Relaxed structures: ThPd

Biaxial strain was applied to ThPd in the (001) plane. Positive strain is tensile. The atoms and the rest of the lattice relaxed, so that the only stress is the imposed one.

ThPd (Pnma), +0.5% biaxial strain in the (001) plane, relaxed in r2SCAN:
{"group": "Pnma", "cell": {"a": 7.344, "b": 4.597, "c": 5.801}, "sites": [["Pd", "4c", 0.0468, 0.25, 0.3511], ["Th", "4c", 0.1809, 0.25, 0.8609]]}

ThPd (Pnma), +0.5% biaxial strain in the (001) plane, relaxed in PBEsol:
{"group": "Pnma", "cell": {"a": 7.233, "b": 4.545, "c": 5.745}, "sites": [["Pd", "4c", 0.0452, 0.25, 0.3537], ["Th", "4c", 0.1795, 0.25, 0.8625]]}

ThPd (Pnma), +1% biaxial strain in the (001) plane, relaxed in r2SCAN:
{"group": "Pnma", "cell": {"a": 7.38, "b": 4.62, "c": 5.757}, "sites": [["Pd", "4c", 0.0465, 0.25, 0.351], ["Th", "4c", 0.181, 0.25, 0.8607]]}

ThPd (Pnma), +1% biaxial strain in the (001) plane, relaxed in PBEsol:
{"group": "Pnma", "cell": {"a": 7.269, "b": 4.568, "c": 5.705}, "sites": [["Pd", "4c", 0.0448, 0.25, 0.3536], ["Th", "4c", 0.1797, 0.25, 0.8624]]}

ThPd (Pnma), +1.5% biaxial strain in the (001) plane, relaxed in r2SCAN:
{"group": "Pnma", "cell": {"a": 7.417, "b": 4.643, "c": 5.712}, "sites": [["Pd", "4c", 0.046, 0.25, 0.3511], ["Th", "4c", 0.1811, 0.25, 0.8608]]}

ThPd (Pnma), +1.5% biaxial strain in the (001) plane, relaxed in PBEsol:
{"group": "Pnma", "cell": {"a": 7.305, "b": 4.59, "c": 5.664}, "sites": [["Pd", "4c", 0.0443, 0.25, 0.3535], ["Th", "4c", 0.1799, 0.25, 0.8624]]}

ThPd (Pnma), +1.5% biaxial strain in the (001) plane, other dimensions held, relaxed in r2SCAN:
{"group": "Pnma", "cell": {"a": 7.417, "b": 4.643, "c": 5.845}, "sites": [["Pd", "4c", 0.0473, 0.25, 0.3507], ["Th", "4c", 0.182, 0.25, 0.8604]]}

ThPd (Pnma), +1.5% biaxial strain in the (001) plane, other dimensions held, relaxed in PBEsol:
{"group": "Pnma", "cell": {"a": 7.305, "b": 4.59, "c": 5.786}, "sites": [["Pd", "4c", 0.0451, 0.25, 0.3534], ["Th", "4c", 0.1806, 0.25, 0.8619]]}
